Cubic MgAgInSn from first principles

This crystal was built from MgAgHgSn (F-43m; itself made from Mg2IrAg by substitution) by replacing Hg by In.

How was it computed?
Structure relaxed by PBEsol in the program GPAW. Relaxed separately: the machine-learned potential PET-OMAD-S.

Computing times, on virtual CPUs of a shared server
Method | k-points | One run
PBEsol (GPAW) | 9×9×9 | 42 s on 2 CPUs
r2SCAN (VASP) | 9×9×9 | not given
PET-OMAD-S | n/a | under 1 s on 1 CPU
One run is the wall time to compute the 4-atom cell from scratch, at fixed geometry with those k-points, plus any analysis of its bands, orbitals and charges, which differs between methods.

A machine-learned potential finds that this structure, once disturbed, distorts and gains at least 69 meV per atom. The density of states is a broadened average over interpolated bands, and can be 20% or more from the value at the Fermi level itself. The Fermi velocity is from interpolated bands, which at times puts it 10 to 20% too low.

Where are the atoms?
data_MgAgInSn
_symmetry_space_group_name_H-M 'F-43m'
_symmetry_Int_Tables_number 216
_cell_length_a 7.07
_cell_length_b 7.07
_cell_length_c 7.07
_cell_angle_alpha 90
_cell_angle_beta 90
_cell_angle_gamma 90
loop_
_atom_site_label
_atom_site_fract_x
_atom_site_fract_y
_atom_site_fract_z
Mg1 0.25 0.25 0.25
Ag1 0 0 0.5
Sn1 0.25 0.25 0.75
In1 0 0 0

What does the calculation predict?
Formation energy (eV/atom): PBEsol gives 0.009, PET-OMAD-S gives 0.004
Volume per atom (Å³): PBEsol gives 22.09, PET-OMAD-S gives 21.92
Density of states at E_F (states/eV per atom): PBEsol gives 0.37
Mean Fermi velocity (10⁵ m/s): PBEsol gives 8.8

It has no band gap in PBEsol.

What is known of its stability?
At 0 K, PET-OMAD-S finds it unstable against strain.